Relaxed structures: Ga3PAsSb

The As and Sb atoms of Ga3PAsSb were arranged in different patterns on the sites that they share. All patterns used one cell of 24 atoms with 8 of these sites, and the atoms and the lattice relaxed.

Ga3PAsSb (P3m1), P3m1 order with 33% unlike pairs, relaxed in r2SCAN (VASP):
{"group": "P3m1", "cell": {"a": 4.07, "c": 19.961}, "sites": [["As", "1a", 0, 0, 0.6188], ["As", "1c", "2/3", "1/3", 0.9645], ["Ga", "1a", 0, 0, 0.0044], ["Ga", "1a", 0, 0, 0.4955], ["Ga", "1b", "1/3", "2/3", 0.1585], ["Ga", "1b", "1/3", "2/3", 0.6588], ["Ga", "1c", "2/3", "1/3", 0.3421], ["Ga", "1c", "2/3", "1/3", 0.8422], ["P", "1a", 0, 0, 0.1229], ["P", "1c", "2/3", "1/3", 0.46], ["Sb", "1b", "1/3", "2/3", 0.2911], ["Sb", "1b", "1/3", "2/3", 0.7913]]}

Ga3PAsSb (P3m1), P3m1 order with 33% unlike pairs, relaxed in PBEsol (VASP):
{"group": "P3m1", "cell": {"a": 4.061, "c": 19.907}, "sites": [["As", "1a", 0, 0, 0.3814], ["As", "1c", "2/3", "1/3", 0.035], ["Ga", "1a", 0, 0, 0.505], ["Ga", "1a", 0, 0, 0.9951], ["Ga", "1b", "1/3", "2/3", 0.3416], ["Ga", "1b", "1/3", "2/3", 0.8421], ["Ga", "1c", "2/3", "1/3", 0.1573], ["Ga", "1c", "2/3", "1/3", 0.6577], ["P", "1a", 0, 0, 0.8765], ["P", "1c", "2/3", "1/3", 0.5399], ["Sb", "1b", "1/3", "2/3", 0.209], ["Sb", "1b", "1/3", "2/3", 0.7094]]}

Ga3PAsSb (P3m1), P3m1 order with 25% unlike pairs, relaxed in r2SCAN (VASP):
{"group": "P3m1", "cell": {"a": 4.07, "c": 39.935}, "sites": [["As", "1b", "1/3", "2/3", 0.4026], ["As", "1b", "1/3", "2/3", 0.6425], ["As", "1b", "1/3", "2/3", 0.8924], ["As", "1c", "2/3", "1/3", 0.484], ["Ga", "1a", 0, 0, 0.0041], ["Ga", "1a", 0, 0, 0.2495], ["Ga", "1a", 0, 0, 0.504], ["Ga", "1a", 0, 0, 0.7394], ["Ga", "1b", "1/3", "2/3", 0.0808], ["Ga", "1b", "1/3", "2/3", 0.3415], ["Ga", "1b", "1/3", "2/3", 0.581], ["Ga", "1b", "1/3", "2/3", 0.8311], ["Ga", "1c", "2/3", "1/3", 0.1728], ["Ga", "1c", "2/3", "1/3", 0.4225], ["Ga", "1c", "2/3", "1/3", 0.6624], ["Ga", "1c", "2/3", "1/3", 0.9122], ["P", "1a", 0, 0, 0.063], ["P", "1a", 0, 0, 0.5632], ["P", "1c", "2/3", "1/3", 0.2317], ["P", "1c", "2/3", "1/3", 0.7216], ["Sb", "1a", 0, 0, 0.3159], ["Sb", "1a", 0, 0, 0.8058], ["Sb", "1b", "1/3", "2/3", 0.1472], ["Sb", "1c", "2/3", "1/3", 0.9785]]}

Ga3PAsSb (P3m1), P3m1 order with 25% unlike pairs, relaxed in PBEsol (VASP):
{"group": "P3m1", "cell": {"a": 4.061, "c": 39.82}, "sites": [["As", "1b", "1/3", "2/3", 0.4027], ["As", "1b", "1/3", "2/3", 0.6426], ["As", "1b", "1/3", "2/3", 0.8925], ["As", "1c", "2/3", "1/3", 0.4842], ["Ga", "1a", 0, 0, 0.0045], ["Ga", "1a", 0, 0, 0.249], ["Ga", "1a", 0, 0, 0.5042], ["Ga", "1a", 0, 0, 0.7389], ["Ga", "1b", "1/3", "2/3", 0.0805], ["Ga", "1b", "1/3", "2/3", 0.3415], ["Ga", "1b", "1/3", "2/3", 0.5809], ["Ga", "1b", "1/3", "2/3", 0.8312], ["Ga", "1c", "2/3", "1/3", 0.173], ["Ga", "1c", "2/3", "1/3", 0.4227], ["Ga", "1c", "2/3", "1/3", 0.6624], ["Ga", "1c", "2/3", "1/3", 0.9123], ["P", "1a", 0, 0, 0.0633], ["P", "1a", 0, 0, 0.5635], ["P", "1c", "2/3", "1/3", 0.2318], ["P", "1c", "2/3", "1/3", 0.7218], ["Sb", "1a", 0, 0, 0.3155], ["Sb", "1a", 0, 0, 0.8055], ["Sb", "1b", "1/3", "2/3", 0.147], ["Sb", "1c", "2/3", "1/3", 0.9786]]}

Ga3PAsSb (P3m1), P3m1 order with 17% unlike pairs, relaxed in r2SCAN (VASP):
{"group": "P3m1", "cell": {"a": 4.07, "c": 39.924}, "sites": [["As", "1a", 0, 0, 0.3069], ["As", "1b", "1/3", "2/3", 0.1485], ["As", "1b", "1/3", "2/3", 0.3882], ["As", "1c", "2/3", "1/3", 0.9899], ["Ga", "1a", 0, 0, 0.01], ["Ga", "1a", 0, 0, 0.2453], ["Ga", "1a", 0, 0, 0.4997], ["Ga", "1a", 0, 0, 0.7451], ["Ga", "1b", "1/3", "2/3", 0.087], ["Ga", "1b", "1/3", "2/3", 0.3267], ["Ga", "1b", "1/3", "2/3", 0.5764], ["Ga", "1b", "1/3", "2/3", 0.8374], ["Ga", "1c", "2/3", "1/3", 0.1684], ["Ga", "1c", "2/3", "1/3", 0.408], ["Ga", "1c", "2/3", "1/3", 0.6685], ["Ga", "1c", "2/3", "1/3", 0.9289], ["P", "1a", 0, 0, 0.0692], ["P", "1a", 0, 0, 0.5587], ["P", "1c", "2/3", "1/3", 0.2276], ["P", "1c", "2/3", "1/3", 0.7275], ["Sb", "1a", 0, 0, 0.8118], ["Sb", "1b", "1/3", "2/3", 0.6429], ["Sb", "1b", "1/3", "2/3", 0.9032], ["Sb", "1c", "2/3", "1/3", 0.4742]]}

Ga3PAsSb (P3m1), P3m1 order with 17% unlike pairs, relaxed in PBEsol (VASP):
{"group": "P3m1", "cell": {"a": 4.061, "c": 39.803}, "sites": [["As", "1a", 0, 0, 0.3067], ["As", "1b", "1/3", "2/3", 0.1485], ["As", "1b", "1/3", "2/3", 0.3882], ["As", "1c", "2/3", "1/3", 0.9902], ["Ga", "1a", 0, 0, 0.0103], ["Ga", "1a", 0, 0, 0.2448], ["Ga", "1a", 0, 0, 0.5003], ["Ga", "1a", 0, 0, 0.7445], ["Ga", "1b", "1/3", "2/3", 0.0869], ["Ga", "1b", "1/3", "2/3", 0.3264], ["Ga", "1b", "1/3", "2/3", 0.5763], ["Ga", "1b", "1/3", "2/3", 0.8373], ["Ga", "1c", "2/3", "1/3", 0.1683], ["Ga", "1c", "2/3", "1/3", 0.408], ["Ga", "1c", "2/3", "1/3", 0.6687], ["Ga", "1c", "2/3", "1/3", 0.9292], ["P", "1a", 0, 0, 0.0695], ["P", "1a", 0, 0, 0.5592], ["P", "1c", "2/3", "1/3", 0.2276], ["P", "1c", "2/3", "1/3", 0.7277], ["Sb", "1a", 0, 0, 0.8113], ["Sb", "1b", "1/3", "2/3", 0.6428], ["Sb", "1b", "1/3", "2/3", 0.903], ["Sb", "1c", "2/3", "1/3", 0.4744]]}

Ga3PAsSb (P3m1), P3m1 order with 8% unlike pairs, relaxed in r2SCAN (VASP):
{"group": "P3m1", "cell": {"a": 4.07, "c": 39.929}, "sites": [["As", "1a", 0, 0, 0.3152], ["As", "1a", 0, 0, 0.8052], ["As", "1b", "1/3", "2/3", 0.3966], ["As", "1c", "2/3", "1/3", 0.4779], ["Ga", "1a", 0, 0, 0.0086], ["Ga", "1a", 0, 0, 0.2537], ["Ga", "1a", 0, 0, 0.4979], ["Ga", "1a", 0, 0, 0.7435], ["Ga", "1b", "1/3", "2/3", 0.0853], ["Ga", "1b", "1/3", "2/3", 0.3351], ["Ga", "1b", "1/3", "2/3", 0.5749], ["Ga", "1b", "1/3", "2/3", 0.8251], ["Ga", "1c", "2/3", "1/3", 0.177], ["Ga", "1c", "2/3", "1/3", 0.4164], ["Ga", "1c", "2/3", "1/3", 0.6668], ["Ga", "1c", "2/3", "1/3", 0.9171], ["P", "1a", 0, 0, 0.0675], ["P", "1a", 0, 0, 0.5572], ["P", "1c", "2/3", "1/3", 0.2359], ["P", "1c", "2/3", "1/3", 0.7258], ["Sb", "1b", "1/3", "2/3", 0.1515], ["Sb", "1b", "1/3", "2/3", 0.6413], ["Sb", "1b", "1/3", "2/3", 0.8915], ["Sb", "1c", "2/3", "1/3", 0.9829]]}

Ga3PAsSb (P3m1), P3m1 order with 8% unlike pairs, relaxed in PBEsol (VASP):
{"group": "P3m1", "cell": {"a": 4.061, "c": 39.815}, "sites": [["As", "1a", 0, 0, 0.3152], ["As", "1a", 0, 0, 0.8051], ["As", "1b", "1/3", "2/3", 0.3968], ["As", "1c", "2/3", "1/3", 0.4783], ["Ga", "1a", 0, 0, 0.0088], ["Ga", "1a", 0, 0, 0.2536], ["Ga", "1a", 0, 0, 0.4982], ["Ga", "1a", 0, 0, 0.7431], ["Ga", "1b", "1/3", "2/3", 0.0849], ["Ga", "1b", "1/3", "2/3", 0.3352], ["Ga", "1b", "1/3", "2/3", 0.5747], ["Ga", "1b", "1/3", "2/3", 0.8247], ["Ga", "1c", "2/3", "1/3", 0.1771], ["Ga", "1c", "2/3", "1/3", 0.4166], ["Ga", "1c", "2/3", "1/3", 0.6671], ["Ga", "1c", "2/3", "1/3", 0.9171], ["P", "1a", 0, 0, 0.0676], ["P", "1a", 0, 0, 0.5575], ["P", "1c", "2/3", "1/3", 0.236], ["P", "1c", "2/3", "1/3", 0.726], ["Sb", "1b", "1/3", "2/3", 0.1512], ["Sb", "1b", "1/3", "2/3", 0.6412], ["Sb", "1b", "1/3", "2/3", 0.8912], ["Sb", "1c", "2/3", "1/3", 0.9827]]}
